Relaxed structures: Ca2ZrSnN4

One point defect at a time was put into Ca2ZrSnN4: Ca vacancy (site 1 of 2); Ca interstitial. The perfect cell has 32 atoms. Its lattice was held, and the atoms relaxed.

Ca2ZrSnN4 (P2/m), relaxed in r2SCAN+D3(BJ)-ATM:
{"group": "P2/m", "cell": {"a": 5.735, "b": 3.287, "c": 5.917, "beta": 109.77}, "sites": [["Ca", "1a", 0, 0, 0], ["Ca", "1e", 0.5, 0.5, 0], ["N", "2m", 0.2316, 0, 0.7212], ["N", "2n", 0.2626, 0.5, 0.2839], ["Sn", "1g", 0.5, 0, 0.5], ["Zr", "1f", 0, 0.5, 0.5]]}

A neutral Ca vacancy (site 1 of 2) in Ca2ZrSnN4 (P2/m), 32-atom cell, spin-polarized, relaxed in r2SCAN:
{"group": "C2/m", "cell": {"a": 11.506, "b": 13.18, "c": 6.723, "beta": 123.82}, "sites": [["Ca", "2b", 0, 0.5, 0], ["Ca", "4g", 0, 0.2469, 0], ["Ca", "8j", 0.2425, 0.1223, 0.9966], ["N", "4i", 0.2324, 0.5, 0.7032], ["N", "4i", 0.2425, 0, 0.7199], ["N", "8j", 0.0085, 0.3747, 0.2791], ["N", "8j", 0.0132, 0.1292, 0.3033], ["N", "8j", 0.2485, 0.2529, 0.7243], ["Sn", "2c", 0, 0, 0.5], ["Sn", "2d", 0, 0.5, 0.5], ["Sn", "4h", 0, 0.2565, 0.5], ["Zr", "8j", 0.2478, 0.124, 0.4955]]}

A neutral Ca vacancy (site 1 of 2) in Ca2ZrSnN4 (P2/m), 32-atom cell, spin-polarized, relaxed in PBEsol:
{"group": "C2/m", "cell": {"a": 11.462, "b": 13.118, "c": 6.68, "beta": 123.81}, "sites": [["Ca", "2b", 0, 0.5, 0], ["Ca", "4g", 0, 0.2466, 0], ["Ca", "8j", 0.2417, 0.1223, 0.9966], ["N", "4i", 0.2332, 0.5, 0.7037], ["N", "4i", 0.2448, 0, 0.7231], ["N", "8j", 0.0084, 0.3745, 0.2782], ["N", "8j", 0.014, 0.129, 0.2977], ["N", "8j", 0.2494, 0.2522, 0.7254], ["Sn", "2c", 0, 0, 0.5], ["Sn", "2d", 0, 0.5, 0.5], ["Sn", "4h", 0, 0.2543, 0.5], ["Zr", "8j", 0.2448, 0.1241, 0.4935]]}

A neutral Ca vacancy (site 1 of 2) in Ca2ZrSnN4 (P2/m), 32-atom cell, spin-polarized, relaxed in r2SCAN+D3(BJ)-ATM:
{"group": "C2/m", "cell": {"a": 11.47, "b": 13.149, "c": 6.704, "beta": 123.84}, "sites": [["Ca", "2b", 0, 0.5, 0], ["Ca", "4g", 0, 0.2469, 0], ["Ca", "8j", 0.2425, 0.1223, 0.9966], ["N", "4i", 0.2329, 0.5, 0.7042], ["N", "4i", 0.2427, 0, 0.7203], ["N", "8j", 0.0083, 0.3748, 0.2787], ["N", "8j", 0.013, 0.129, 0.3024], ["N", "8j", 0.2483, 0.2528, 0.7245], ["Sn", "2c", 0, 0, 0.5], ["Sn", "2d", 0, 0.5, 0.5], ["Sn", "4h", 0, 0.2564, 0.5], ["Zr", "8j", 0.2478, 0.124, 0.4955]]}

A neutral Ca interstitial in Ca2ZrSnN4 (P2/m), 32-atom cell, relaxed in r2SCAN:
33
Lattice="3.7352 0 5.5902 -5.7531 6.5902 -0.0075 -5.7531 -6.5902 -0.0075" pbc="T T T"
Ca -0.157 0 0.027
Ca -2.895 -1.674 0.13
Ca -2.895 1.674 0.13
Ca -9.384 0 0.909
N -4.915 -4.802 1.468
N -7.306 0 1.5
N -4.915 4.802 1.468
N -1.902 -3.359 1.603
N -4.773 -1.651 1.647
N -1.884 0 1.567
N -4.773 1.651 1.647
N -1.902 3.359 1.603
Sn -3.822 -3.363 2.745
Sn -3.822 3.363 2.745
Zr -0.903 -1.69 2.756
Zr -6.691 -1.604 2.766
Sn -3.787 0 2.787
Zr -6.691 1.604 2.766
Zr -0.903 1.69 2.756
Sn 1.828 0 3.421
N -2.871 -1.652 3.942
N -2.871 1.652 3.942
N -5.801 -3.342 3.996
N -5.801 3.342 3.996
N -5.838 0 4.11
N -2.925 -4.827 4.209
N -0.135 0 4.168
N -2.925 4.827 4.209
Ca -4.648 -1.928 5.331
Ca -4.648 1.928 5.331
Ca -1.944 0 5.55
Ca -1.916 -3.242 5.562
Ca -1.916 3.242 5.562

A neutral Ca interstitial in Ca2ZrSnN4 (P2/m), 32-atom cell, relaxed in PBEsol:
33
Lattice="3.7152 0 5.5516 -5.731 6.559 -0.0017 -5.731 -6.559 -0.0017" pbc="T T T"
Ca -5.602 -3.339 0.046
Ca -5.688 0 0.019
Ca -0.291 0 0.017
Ca -5.602 3.339 0.046
Ca -2.906 -1.642 0.112
Ca -2.906 1.642 0.112
Ca -9.394 0 0.62
N -7.45 0 1.539
N -4.781 -4.965 1.621
N -1.837 -3.274 1.56
N -4.777 -1.668 1.596
N -1.914 0 1.576
N -4.777 1.668 1.596
N -1.837 3.274 1.56
N -4.781 4.965 1.621
Sn -3.796 -3.319 2.741
Sn -3.796 3.319 2.741
Zr -0.981 -1.671 2.821
Zr -6.685 -1.623 2.778
Sn -3.807 0 2.772
Zr -6.685 1.623 2.778
Zr -0.981 1.671 2.821
Sn 1.735 0 3.206
N -5.788 -3.312 4.014
N -2.826 -1.678 3.975
N -5.718 0 3.972
N -2.826 1.678 3.975
N -5.788 3.312 4.014
N -2.885 -4.894 4.06
N -0.138 0 4.134
N -2.885 4.894 4.06
Ca -4.567 -1.959 5.353
Ca -4.567 1.959 5.353

A neutral Ca interstitial in Ca2ZrSnN4 (P2/m), 32-atom cell, relaxed in r2SCAN+D3(BJ)-ATM:
33
Lattice="3.7246 0 5.5742 -5.7349 6.5745 -0.0087 -5.7349 -6.5745 -0.0087" pbc="T T T"
Ca -0.154 0 0.028
Ca -2.885 -1.671 0.127
Ca -2.885 1.671 0.127
Ca -9.353 0 0.902
N -4.896 -4.79 1.459
N -7.283 0 1.489
N -4.896 4.79 1.459
N -1.895 -3.349 1.595
N -4.758 -1.647 1.639
N -1.878 0 1.559
N -4.758 1.647 1.639
N -1.895 3.349 1.595
Sn -3.811 -3.352 2.736
Zr -0.899 -1.685 2.747
Zr -0.899 1.685 2.747
Sn -3.811 3.352 2.736
Zr -6.674 -1.601 2.76
Sn -3.777 0 2.777
Zr -6.674 1.601 2.76
Sn 1.827 0 3.411
N -2.861 -1.647 3.931
N -2.861 1.647 3.931
N -5.78 -3.333 3.984
N -5.78 3.333 3.984
N -5.822 0 4.096
N -2.913 -4.815 4.197
N -0.132 0 4.156
N -2.913 4.815 4.197
Ca -4.635 -1.923 5.32
Ca -4.635 1.923 5.32
Ca -1.911 -3.23 5.546
Ca -1.935 0 5.533
Ca -1.911 3.23 5.546
